Computed properties of Zr3MoAl2N2 (P3m1)

Zr3MoAl2N2 was derived from Zr3TiAl2N2 (P3m1; itself made from Zr2AlN by substitution) by replacing Ti by Mo.

How was it computed?
PBEsol: plane-wave DFT, gave the structure
PET-OMat-S: machine-learned potential, relaxed for itself

Computing times, on virtual CPUs of a shared Intel Xeon (Granite Rapids) server
Method | k-points | One run
PBEsol | 13×13×3 | 76 s on 1 CPU
r2SCAN | 13×13×3 | 45 s on 1 CPU
PET-OMat-S | n/a | under 1 s on 1 CPU
One run is the wall time to compute the 8-atom cell from scratch, at fixed geometry with those k-points, plus any analysis of its bands, orbitals and charges, which differs between methods.

The density of states is a broadened average over interpolated bands, and can be 20% or more from the value at the Fermi level itself.

What does the calculation predict?
Property | Method and value
Formation energy (eV/atom) | PBEsol gives −0.967, PET-OMat-S gives −0.911
Volume per atom (Å³) | PBEsol gives 15.24, PET-OMat-S gives 15.74
Bulk modulus (GPa) | PBEsol gives 159, PET-OMat-S gives 138
Density of states at E_F (states/eV per atom) | PBEsol gives 0.38
Shear modulus (GPa) | PBEsol gives 103, PET-OMat-S gives 85
Debye temperature from elasticity (K) | PBEsol gives 544, PET-OMat-S gives 497
Highest phonon at Γ (cm⁻¹) | PBEsol gives 553, PET-OMat-S gives 526

It has no band gap in PBEsol, and the states at the Fermi level are mainly Zr d and Mo d.

What is known of its stability?
At 0 K, r2SCAN in a DFT program finds no imaginary vibration at the zone centre.

Where are the atoms?
The crystal is trigonal (P3m1). Its primitive cell in POSCAR format:
Zr3MoAl2N2
1.0
3.1749 0 0
-1.5874 2.7495 0
0 0 13.9631
N Al Mo Zr
2 2 1 3
Direct
0.3333 0.6667 0.5034
0.3333 0.6667 0.9887
0 0 0.2458
0.6667 0.3333 0.7636
0 0 0.9126
0 0 0.5958
0.6667 0.3333 0.0784
0.6667 0.3333 0.4118